Relaxed structures: Ga5NPAs3

Films of Ga5NPAs3 were cut with (010) or (100) faces. Each has the bulk's composition, and bare surfaces. Indices refer to the conventional cell of the ordered crystal (Imm2). On the tetragonal axes of the simpler crystal in which P and As aren't told apart, (010) is of the type {100} and (100) is of the type {100}. The in-plane lattice was held at the bulk's, and all atoms relaxed.

The (010) surface of Ga5NPAs3 (Imm2), 7.6 Å film, relaxed in HSE06:
40
Lattice="26.7795 0 0 0 3.8315 0 0 0 18.7279" pbc="T T F"
P 19.982 0 5.783
As 4.404 0 6.333
As 13.967 0 6.367
Ga 24.835 1.916 6.438
N 25.449 0 6.493
Ga 18.884 1.916 6.495
As 9.73 0 6.682
Ga 3.098 1.916 6.923
Ga 8.501 1.916 7.424
Ga 12.99 1.916 7.442
Ga 21.343 0 7.723
As 22.819 1.916 7.792
Ga 26.434 0 8.14
Ga 15.652 0 8.152
As 17.153 1.916 8.181
As 1.146 1.916 8.328
Ga 5.359 0 8.619
Ga 10.858 0 8.886
P 6.726 1.916 8.923
N 11.853 1.916 8.979
N 25.243 0 9.748
P 20.116 0 9.805
Ga 24.247 1.916 9.842
Ga 18.749 1.916 10.109
As 14.536 0 10.4
As 3.764 0 10.547
Ga 2.263 1.916 10.576
Ga 13.044 1.916 10.588
As 9.429 0 10.936
Ga 7.953 1.916 11.005
Ga 21.89 0 11.304
Ga 26.38 0 11.286
Ga 16.487 0 11.805
As 23.12 1.916 12.046
Ga 5.494 0 12.233
N 12.059 1.916 12.235
Ga 11.446 0 12.29
As 0.577 1.916 12.361
As 17.794 1.916 12.395
P 6.593 1.916 12.945

The (010) surface of Ga5NPAs3 (Imm2), 7.6 Å film, relaxed in PBEsol:
40
Lattice="26.6582 0 0 0 3.8208 0 0 0 18.7279" pbc="T T F"
P 19.858 0 5.74
As 4.451 0 6.368
As 13.854 0 6.391
N 25.375 0 6.441
Ga 24.75 1.91 6.395
Ga 18.776 1.91 6.484
As 9.704 0 6.756
Ga 3.138 1.91 6.951
Ga 8.472 1.91 7.503
Ga 12.897 1.91 7.489
Ga 21.228 0 7.663
As 22.704 1.91 7.707
Ga 26.338 0 8.1
Ga 15.549 0 8.156
As 17.047 1.91 8.164
As 1.159 1.91 8.308
Ga 5.337 0 8.673
Ga 10.793 0 8.974
P 6.695 1.91 8.987
N 11.786 1.91 9.049
P 20.024 0 9.741
N 25.115 0 9.679
Ga 24.123 1.91 9.754
Ga 18.666 1.91 10.055
As 14.488 0 10.419
As 3.718 0 10.564
Ga 2.22 1.91 10.572
Ga 13.009 1.91 10.628
As 9.375 0 11.021
Ga 7.899 1.91 11.065
Ga 21.801 0 11.225
Ga 26.226 0 11.239
Ga 16.467 0 11.777
As 23.033 1.91 11.972
Ga 5.447 0 12.244
Ga 11.421 0 12.333
As 0.525 1.91 12.337
N 12.046 1.91 12.287
As 17.781 1.91 12.36
P 6.529 1.91 12.988

The (010) surface of Ga5NPAs3 (Imm2), 7.6 Å film, relaxed in r2SCAN:
40
Lattice="26.7242 0 0 0 3.8257 0 0 0 18.7279" pbc="T T F"
P 19.924 0 5.773
As 4.422 0 6.363
As 13.926 0 6.392
Ga 24.792 1.913 6.419
N 25.408 0 6.483
Ga 18.833 1.913 6.482
As 9.702 0 6.721
Ga 3.115 1.913 6.929
Ga 8.477 1.913 7.451
Ga 12.951 1.913 7.456
Ga 21.295 0 7.7
As 22.767 1.913 7.755
Ga 26.398 0 8.126
Ga 15.614 0 8.164
As 17.108 1.913 8.165
As 1.156 1.913 8.311
Ga 5.352 0 8.653
Ga 10.825 0 8.922
P 6.712 1.913 8.949
N 11.828 1.913 9.005
N 25.19 0 9.723
P 20.074 0 9.779
Ga 24.187 1.913 9.805
Ga 18.714 1.913 10.075
As 14.518 0 10.417
As 3.746 0 10.563
Ga 2.252 1.913 10.564
Ga 13.036 1.913 10.602
As 9.404 0 10.973
Ga 7.933 1.913 11.028
Ga 21.839 0 11.277
Ga 26.313 0 11.272
Ga 16.477 0 11.799
As 23.064 1.913 12.007
Ga 5.471 0 12.246
N 12.046 1.913 12.244
Ga 11.43 0 12.309
As 0.564 1.913 12.336
As 17.784 1.913 12.365
P 6.562 1.913 12.955

The (100) surface of Ga5NPAs3 (Imm2), 7.6 Å film, relaxed in HSE06:
40
Lattice="3.8321 0 0 0 26.7795 0 0 0 18.7278" pbc="T T F"
As 0 17.682 5.84
P 0 6.422 6.219
N 0 12.147 6.415
Ga 1.916 12.762 6.392
As 0 0.763 6.631
As 0 23.344 6.551
Ga 1.916 7.632 6.709
Ga 1.916 18.787 6.76
Ga 1.916 2.05 7.263
Ga 1.916 24.372 7.572
As 1.916 14.711 7.842
Ga 0 16.191 7.809
Ga 0 11.077 8.009
As 1.916 9.58 8.115
Ga 0 5.441 8.378
Ga 0 21.748 8.418
P 1.916 20.352 8.482
As 1.916 3.977 8.706
Ga 0 26.568 8.911
N 1.916 25.579 9.055
N 0 12.189 9.673
Ga 1.916 13.179 9.817
As 0 17.367 10.022
P 0 6.962 10.246
Ga 1.916 8.359 10.309
Ga 1.916 18.831 10.35
As 0 22.97 10.613
Ga 1.916 24.466 10.719
As 0 1.322 10.886
Ga 1.916 2.801 10.919
Ga 0 10.982 11.156
Ga 0 15.439 11.465
Ga 0 5.398 11.968
Ga 0 21.022 12.018
As 1.916 14.153 12.097
As 1.916 9.954 12.177
N 1.916 25.536 12.312
Ga 0 26.152 12.335
P 1.916 19.812 12.509
As 1.916 4.292 12.888

The (100) surface of Ga5NPAs3 (Imm2), 7.6 Å film, relaxed in PBEsol:
40
Lattice="3.8208 0 0 0 26.6582 0 0 0 18.7278" pbc="T T F"
As 0 17.63 5.829
P 0 6.354 6.221
N 0 12.076 6.383
Ga 1.91 12.7 6.373
As 0 23.254 6.569
As 0 0.724 6.672
Ga 1.91 7.564 6.722
Ga 1.91 18.717 6.778
Ga 1.91 2.015 7.307
Ga 1.91 24.275 7.604
As 1.91 14.666 7.801
Ga 0 16.144 7.79
Ga 0 11.015 7.98
As 1.91 9.53 8.095
Ga 0 5.418 8.39
Ga 0 21.666 8.435
P 1.91 20.277 8.495
As 1.91 3.957 8.724
Ga 0 26.458 8.966
N 1.91 25.472 9.1
N 0 12.143 9.628
Ga 1.91 13.128 9.761
As 0 17.287 10.004
P 0 6.947 10.233
Ga 1.91 8.337 10.292
Ga 1.91 18.747 10.337
As 0 22.859 10.633
Ga 1.91 24.344 10.748
As 0 1.337 10.927
Ga 1.91 2.815 10.938
Ga 0 10.946 11.124
Ga 0 15.344 11.42
Ga 0 5.388 11.95
Ga 0 20.894 12.006
As 1.91 14.053 12.056
As 1.91 9.925 12.159
N 1.91 25.405 12.345
Ga 0 26.029 12.355
P 1.91 19.683 12.507
As 1.91 4.301 12.898

The (100) surface of Ga5NPAs3 (Imm2), 7.6 Å film, relaxed in r2SCAN:
40
Lattice="3.8256 0 0 0 26.7242 0 0 0 18.7278" pbc="T T F"
As 0 17.661 5.847
P 0 6.392 6.231
N 0 12.12 6.412
Ga 1.913 12.738 6.381
As 0 23.294 6.574
As 0 0.762 6.658
Ga 1.913 7.6 6.708
Ga 1.913 18.761 6.759
Ga 1.913 2.045 7.275
Ga 1.913 24.325 7.581
As 1.913 14.691 7.822
Ga 0 16.165 7.805
Ga 0 11.04 7.997
As 1.913 9.553 8.095
Ga 0 5.426 8.391
Ga 0 21.704 8.437
P 1.913 20.314 8.482
As 1.913 3.967 8.711
Ga 0 26.522 8.935
N 1.913 25.524 9.072
N 0 12.162 9.656
Ga 1.913 13.16 9.793
As 0 17.33 10.017
P 0 6.952 10.246
Ga 1.913 8.342 10.291
Ga 1.913 18.788 10.337
As 0 22.915 10.633
Ga 1.913 24.402 10.731
As 0 1.329 10.906
Ga 1.913 2.803 10.923
Ga 0 10.962 11.147
Ga 0 15.407 11.453
Ga 0 5.399 11.969
Ga 0 20.962 12.02
As 1.913 14.124 12.07
As 1.913 9.932 12.154
N 1.913 25.482 12.316
Ga 0 26.101 12.346
P 1.913 19.754 12.497
As 1.913 4.299 12.881
